Computed properties of Sc2AlGaN4 (P-1)

Sc2AlGaN4 was derived from ScAlN2 (C2/m; itself made from ScN by substitution) by replacing 50% of the Al by Ga in an ordered pattern, then rearranging the Ga and Al atoms into a pattern of space group P-1.

How was it computed?
Structure relaxed by PBE in the program VASP. Also run on that structure: the hybrid PBE0 (VASP). Relaxed separately: the machine-learned potential PET-OMat-S.

Computing times, on virtual CPUs of a shared server
Method | k-points | One run
PBE (VASP) | 5×5×5 | 6.4 min on 2 CPUs
r2SCAN+rVV10 (VASP) | 5×5×5 | 12 min on 4 CPUs
PBE0 (VASP) | 3×3×3 | 19 min on 12 CPUs
PET-OMat-S | n/a | under 1 s on 1 CPU
One run is the wall time to compute the 16-atom cell from scratch, at fixed geometry with those k-points, plus any analysis of its bands, orbitals and charges, which differs between methods.

The PBE0 k-mesh misses a band edge, which was reached by a step of 0.33 eV along the PBE bands.

Where are the atoms?
data_Sc2AlGaN4
_symmetry_space_group_name_H-M 'P-1'
_symmetry_Int_Tables_number 2
_cell_length_a 5.341
_cell_length_b 6.171
_cell_length_c 6.183
_cell_angle_alpha 60.08
_cell_angle_beta 73.92
_cell_angle_gamma 73.19
loop_
_atom_site_label
_atom_site_fract_x
_atom_site_fract_y
_atom_site_fract_z
N1 0.0139 0.7461 0.2624
N2 0.0049 0.2339 0.2686
N3 0.5 0.5 0
N4 0.5 0 0
N5 0.5 0.5 0.5
N6 0.5 0 0.5
Ga1 0.2435 0.3755 0.3756
Al1 0.2426 0.877 0.377
Sc1 0.2515 0.3792 0.8652
Sc2 0.7463 0.1217 0.1327

What does the calculation predict?
Property | PBE | PBE0 | PET-OMat-S
Band gap (eV) | 1.03 | 2.94 | n/a
Formation energy (eV/atom) | −1.173 | n/a | −1.230
Volume per atom (Å³) | 10.43 | n/a | 10.43
Bulk modulus (GPa) | 201 | n/a | 199

In PBE the gap is indirect; the valence edge is mainly N p; the conduction edge is mainly Sc d.

What is known of its stability?
At 0 K, PBE finds no imaginary vibration at the zone centre. In PBE another ordering, of space group P-1, lies 4 meV/atom lower.